Crystal record: PdTa2S4TeSe (Cm)

This crystal was modelled from PdTa2S4Se2 (Cm; itself made from Ta2PdS6 by substitution) by replacing 50% of the Se by Te in an ordered pattern.

How was it computed?
We optimised the atoms and lattice with plane-wave PBE+D3(BJ) in VASP, keeping the symmetry.

Computing times, on virtual CPUs of a shared server
Method | k-points | One run
PBE+D3(BJ) (VASP) | 9×9×9 | 3.9 min on 8 CPUs
LAK (VASP) | 9×9×9 | 5.5 min on 16 CPUs
One run is the wall time to compute the 9-atom cell from scratch, at fixed geometry with those k-points, plus any analysis of its bands, orbitals and charges, which differs between methods.

The formation energy's elemental references include the S8 molecule.

What does the calculation predict?
Method | Formation energy (eV/atom) | Volume per atom (Å³)
PBE+D3(BJ) | −0.794 | 20.29

It has no band gap in PBE+D3(BJ).

What is known of its stability?
Its PBE+D3(BJ) energy of mixing from PdTa2S4Se2 and PdTa2S4Te2 in the Cm structure is −4 meV/atom.

Where are the atoms?
The crystal is monoclinic, Cm (No. 8), with a = 12.131 Å, b = 3.270 Å, c = 10.225 Å, β = 115.8°. Its sites are S 2a (0.6756, 0, 0.5401), 2a (0.0032, 0, 0.2391), 2a (0.9870, 0, 0.7708), 2a (0.7730, 0, 0.8682); Te 2a (0.3740, 0, 0.4637); Se 2a (0.2139, 0, 0.1175); Pd 2a (0.9886, 0, 0.0003); Ta 2a (0.3185, 0, 0.7167), 2a (0.6663, 0, 0.2836).